Relaxed structures: LuScSi2O7

In LuScSi2O7, one O atom in 21 (site 3 of 4) was replaced by N or F. All runs used one cell of 33 atoms, in which the atoms and the lattice relaxed.

N substituting for O (site 3 of 4) in LuScSi2O7 (C2), 1 in 21, spin-polarized, relaxed in PBE (VASP):
{"group": "C2", "cell": {"a": 12.791, "b": 8.732, "c": 7.279, "beta": 94.02}, "sites": [["Lu", "2b", 0, 0.9717, 0.5], ["Lu", "4c", 0.1645, 0.4695, 0.1643], ["N", "2a", 0, 0.2042, 0], ["O", "4c", 0.001, 0.5102, 0.2803], ["O", "4c", 0.0105, 0.8182, 0.2677], ["O", "4c", 0.0562, 0.1658, 0.6707], ["O", "4c", 0.1082, 0.664, 0.9996], ["O", "4c", 0.1541, 0.3171, 0.4015], ["O", "4c", 0.1636, 0.0089, 0.3905], ["O", "4c", 0.1686, 0.6872, 0.6698], ["O", "4c", 0.1709, 0.0093, 0.9446], ["O", "4c", 0.185, 0.3175, 0.9308], ["O", "4c", 0.2227, 0.6625, 0.3347], ["Sc", "2b", 0, 0.3549, 0.5], ["Sc", "4c", 0.1647, 0.8527, 0.1666], ["Si", "4c", 0.0632, 0.6672, 0.7829], ["Si", "4c", 0.1085, 0.1684, 0.8841], ["Si", "4c", 0.2289, 0.1663, 0.4504]]}

F substituting for O (site 3 of 4) in LuScSi2O7 (C2), 1 in 21, spin-polarized, relaxed in PBE (VASP):
33
Lattice="5.6293 -0.0057 4.6078 4.3768 -4.4359 -4.7098 4.3643 4.4198 -4.706" pbc="T T T"
Si 9.943 -0.043 -7.554
F 8.327 -0.174 -7.241
O 10.564 -0.027 -6.058
O 6.263 -1.368 -5.671
O 6.301 1.385 -5.724
Lu 7.705 -2.746 -4.774
Sc 7.708 2.751 -4.8
Sc 4.343 -1.763 -4.553
Lu 4.33 1.764 -4.578
O 9.049 -1.342 -3.773
O 8.989 1.365 -3.779
O 5.728 -3.072 -3.686
O 5.808 3.048 -3.735
O 11.503 -0.017 -3.477
O 4.899 0.017 -3.374
Si 8.741 0.007 -2.907
O 7.278 -0.055 -2.209
Si 5.65 0.012 -1.917
Si 11.527 -0.009 -1.859
O 9.781 0.036 -1.536
O 2.87 0.004 -1.369
O 8.688 -3.087 -1.075
O 5.355 1.387 -1.052
O 8.604 3.071 -1.056
O 5.307 -1.324 -1.02
Lu 6.68 -2.727 -0.086
Sc 6.662 2.75 -0.068
O 8.029 -1.317 0.88
O 7.955 1.364 0.941
O 3.715 0.01 1.306
Si 7.681 -0.008 1.819
O 6.111 -0.111 2.247
Si 4.552 -0.01 2.727
